Relaxed structures: Pt3Zn

The outermost plane of Zn on both faces of a (111) film of Pt3Zn was replaced by Li, Al or Ga. The film has 16 atoms in its cell. They relaxed, at the in-plane lattice that an earlier step gave it.

A (111) film of Pt3Zn, about 9 Å thick, relaxed in PBEsol (VASP):
16
Lattice="5.4719 0 0 -2.736 4.7388 0 0 0 19.7111" pbc="T T F"
Zn 2.736 1.58 6.448
Pt 0 1.592 6.554
Pt -1.358 3.943 6.554
Pt 1.358 3.943 6.554
Zn 0 3.159 8.743
Pt 1.374 0.794 8.756
Pt 4.098 0.794 8.756
Pt 2.736 3.152 8.756
Zn 0 0 10.968
Pt 2.736 0.007 10.955
Pt 1.374 2.366 10.955
Pt 4.098 2.366 10.955
Pt 0 1.568 13.157
Pt -1.378 3.955 13.157
Pt 1.378 3.955 13.157
Zn 2.736 1.58 13.263

A (111) film of Pt3Zn, about 9 Å thick, with Li for the outermost Zn, relaxed in PBEsol (VASP):
16
Lattice="5.4719 0 0 -2.736 4.7388 0 0 0 19.8152" pbc="T T F"
Li 2.736 1.58 6.405
Pt 0 1.597 6.624
Pt -1.353 3.94 6.624
Pt 1.353 3.94 6.624
Pt 1.373 0.792 8.815
Pt 4.099 0.792 8.815
Zn 0 3.159 8.786
Pt 2.736 3.154 8.815
Zn 0 0 11.029
Pt 2.736 0.005 11.001
Pt 1.373 2.367 11.001
Pt 4.099 2.367 11.001
Pt 0 1.562 13.191
Pt -1.383 3.958 13.191
Pt 1.383 3.958 13.191
Li 2.736 1.58 13.41

A (111) film of Pt3Zn, about 9 Å thick, with Al for the outermost Zn, relaxed in PBEsol (VASP):
16
Lattice="5.4719 0 0 -2.736 4.7388 0 0 0 19.8152" pbc="T T F"
Pt 0 1.59 6.586
Al 2.736 1.58 6.624
Pt -1.359 3.944 6.586
Pt 1.359 3.944 6.586
Pt 1.372 0.792 8.801
Pt 4.1 0.792 8.801
Zn 0 3.159 8.785
Pt 2.736 3.155 8.801
Zn 0 0 11.03
Pt 2.736 0.004 11.015
Pt 1.372 2.367 11.015
Pt 4.1 2.367 11.015
Pt 0 1.569 13.229
Al 2.736 1.58 13.191
Pt -1.377 3.954 13.229
Pt 1.377 3.954 13.229

A (111) film of Pt3Zn, about 9 Å thick, with Ga for the outermost Zn, relaxed in PBEsol (VASP):
16
Lattice="5.4719 0 0 -2.736 4.7388 0 0 0 19.8152" pbc="T T F"
Ga 2.736 1.58 6.516
Pt 0 1.59 6.598
Pt -1.359 3.944 6.598
Pt 1.359 3.944 6.598
Pt 1.372 0.792 8.806
Pt 4.1 0.792 8.806
Zn 0 3.159 8.796
Pt 2.736 3.155 8.806
Zn 0 0 11.02
Pt 2.736 0.004 11.009
Pt 1.372 2.367 11.009
Pt 4.1 2.367 11.009
Pt 0 1.569 13.217
Pt -1.377 3.954 13.217
Pt 1.377 3.954 13.217
Ga 2.736 1.58 13.299
